Relaxed structures: PbGeAs2

Hydrostatic pressure was applied to PbGeAs2. The atoms and the lattice relaxed at each pressure.

PbGeAs2 (I-42d), unstable to distortion according to a learned potential, relaxed in PBEsol (VASP):
{"group": "I-42d", "cell": {"a": 7.031, "c": 8.227}, "sites": [["As", "8d", 0.1887, 0.75, 0.625], ["Ge", "4b", 0, 0, 0.5], ["Pb", "4a", 0, 0, 0]]}

PbGeAs2 (I-42d), unstable to distortion according to a learned potential, relaxed in TM (VASP) (doubtful: it relaxed to a cell whose proportions differ from the given one's by over 8%):
{"group": "I-42d", "cell": {"a": 7.081, "c": 7.955}, "sites": [["As", "8d", 0.1853, 0.75, 0.625], ["Ge", "4b", 0, 0, 0.5], ["Pb", "4a", 0, 0, 0]]}

PbGeAs2 (I-42d), at 1 GPa, relaxed in r2SCAN (VASP):
{"group": "I-42d", "cell": {"a": 6.998, "c": 8.438}, "sites": [["As", "8d", 0.1851, 0.75, 0.625], ["Ge", "4b", 0, 0, 0.5], ["Pb", "4a", 0, 0, 0]]}

PbGeAs2 (I-42d), at 1 GPa, relaxed in PBEsol (VASP):
{"group": "I-42d", "cell": {"a": 7.03, "c": 8.01}, "sites": [["As", "8d", 0.1894, 0.75, 0.625], ["Ge", "4b", 0, 0, 0.5], ["Pb", "4a", 0, 0, 0]]}

PbGeAs2 (I-42d), at 1 GPa, relaxed in TM (VASP) (doubtful: it relaxed to a cell whose proportions differ from the given one's by over 8%):
{"group": "I-42d", "cell": {"a": 7.077, "c": 7.739}, "sites": [["As", "8d", 0.1861, 0.75, 0.625], ["Ge", "4b", 0, 0, 0.5], ["Pb", "4a", 0, 0, 0]]}

PbGeAs2 (I-42d), at 2 GPa, relaxed in r2SCAN (VASP):
{"group": "I-42d", "cell": {"a": 6.994, "c": 8.248}, "sites": [["As", "8d", 0.1858, 0.75, 0.625], ["Ge", "4b", 0, 0, 0.5], ["Pb", "4a", 0, 0, 0]]}

PbGeAs2 (I-42d), at 2 GPa, relaxed in PBEsol (VASP):
{"group": "I-42d", "cell": {"a": 7.033, "c": 7.812}, "sites": [["As", "8d", 0.1901, 0.75, 0.625], ["Ge", "4b", 0, 0, 0.5], ["Pb", "4a", 0, 0, 0]]}

PbGeAs2 (I-42d), at 2 GPa, relaxed in TM (VASP) (doubtful: it relaxed to a cell whose proportions differ from the given one's by over 8%):
{"group": "I-42d", "cell": {"a": 7.062, "c": 7.636}, "sites": [["As", "8d", 0.1871, 0.75, 0.625], ["Ge", "4b", 0, 0, 0.5], ["Pb", "4a", 0, 0, 0]]}

PbGeAs2 (I-42d), at 3 GPa, relaxed in r2SCAN (VASP):
{"group": "I-42d", "cell": {"a": 6.987, "c": 8.091}, "sites": [["As", "8d", 0.1865, 0.75, 0.625], ["Ge", "4b", 0, 0, 0.5], ["Pb", "4a", 0, 0, 0]]}

PbGeAs2 (I-42d), at 3 GPa, relaxed in PBEsol (VASP):
{"group": "I-42d", "cell": {"a": 7.026, "c": 7.665}, "sites": [["As", "8d", 0.1909, 0.75, 0.625], ["Ge", "4b", 0, 0, 0.5], ["Pb", "4a", 0, 0, 0]]}

PbGeAs2 (I-42d), at 3 GPa, relaxed in TM (VASP) (doubtful: it relaxed to a cell whose proportions differ from the given one's by over 8%):
{"group": "I-42d", "cell": {"a": 7.052, "c": 7.521}, "sites": [["As", "8d", 0.1879, 0.75, 0.625], ["Ge", "4b", 0, 0, 0.5], ["Pb", "4a", 0, 0, 0]]}

PbGeAs2 (I-42d), at 4 GPa, relaxed in r2SCAN (VASP):
{"group": "I-42d", "cell": {"a": 6.979, "c": 7.957}, "sites": [["As", "8d", 0.1871, 0.75, 0.625], ["Ge", "4b", 0, 0, 0.5], ["Pb", "4a", 0, 0, 0]]}

PbGeAs2 (I-42d), at 4 GPa, relaxed in PBEsol (VASP) (doubtful: it relaxed to a cell whose proportions differ from the given one's by over 8%):
{"group": "I-42d", "cell": {"a": 7.059, "c": 7.35}, "sites": [["As", "8d", 0.1939, 0.75, 0.625], ["Ge", "4b", 0, 0, 0.5], ["Pb", "4a", 0, 0, 0]]}

PbGeAs2 (I-42d), at 4 GPa, relaxed in TM (VASP) (doubtful: it relaxed to a cell whose proportions differ from the given one's by over 8%):
{"group": "I-42d", "cell": {"a": 7.057, "c": 7.341}, "sites": [["As", "8d", 0.1898, 0.75, 0.625], ["Ge", "4b", 0, 0, 0.5], ["Pb", "4a", 0, 0, 0]]}
